Relaxed structures: AlB3Sb4

In AlB3Sb4, a fraction x of the Sb atoms was replaced by As. Every composition used one cell of 8 atoms with 4 of these sites, and the atoms and the lattice relaxed.

AlB3Sb4 (P-43m), relaxed in PBEsol (VASP):
{"group": "P-43m", "cell": {"a": 5.488}, "sites": [["Al", "1a", 0, 0, 0], ["B", "3c", 0, 0.5, 0.5], ["Sb", "4e", 0.266, 0.266, 0.734]]}
